Computed properties of NiPd3Au3Al (C2/c)

This crystal was modelled from Pd4Au3Al (I4/mmm) by replacing 25% of the Pd by Ni in an ordered pattern.

Method
r2SCAN: meta-GGA DFT (VASP), gave the structure
PBEsol: plane-wave DFT (VASP), relaxed for itself
PET-OMat-S: machine-learned potential, relaxed for itself

Computing times, on virtual CPUs of a shared Intel Xeon server
Method | k-points | One run
r2SCAN (VASP) | 5×5×5 | 4.7 min on 16 CPUs
PBEsol (VASP) | 5×5×5 | 2.9 min on 8 CPUs
PET-OMat-S | n/a | under 1 s on 1 CPU
One run is the wall time to compute the 16-atom cell from scratch, at fixed geometry with those k-points, plus any analysis of its bands, orbitals and charges, which differs between methods.

In a related crystal, the density of states within 0.4 eV of E_F still moved on a denser k-mesh. The properties listed below are for a state with no moment on Ni. The density of states is a broadened average over interpolated bands, and can be 20% or more from the value at the Fermi level itself. A review of the runs doubts the density of states, as the average over energy may be far from the value at the Fermi level itself, and can even change the other way.

Properties
Property | r2SCAN | PBEsol | PET-OMat-S
Formation energy (eV/atom) | −0.285 | −0.301 | −0.291
Volume per atom (Å³) | 15.19 | 14.82 | 15.54
Bulk modulus (GPa) | n/a | n/a | 153
Density of states within 0.4 eV of E_F (states/eV per atom) | 0.48 | 0.54 | n/a

It has no band gap in r2SCAN, and the states at the Fermi level are mainly Ni d and Pd d.

Stability
At 0 K, PET-OMat-S finds no imaginary vibration in a supercell of 64 atoms. Its r2SCAN energy of mixing from Pd4Au3Al and Ni4Au3Al in the I4/mmm structure is +25 meV/atom.

Structure
{"space_group": "C2/c (No. 15)", "abc_angstrom": [5.739, 14.835, 5.712], "angles": [90, 91.62, 90], "sites": [["Al", "4c", 0.25, 0.25, 0], ["Pd", "4e", 0, 0.1293, 0.25], ["Ni", "4e", 0, 0.3692, 0.25], ["Pd", "4e", 0, 0.6334, 0.25], ["Pd", "4e", 0, 0.1315, 0.75], ["Au", "4d", 0.25, 0.75, 0], ["Au", "8f", 0.2567, 0.0013, 0.5018]]}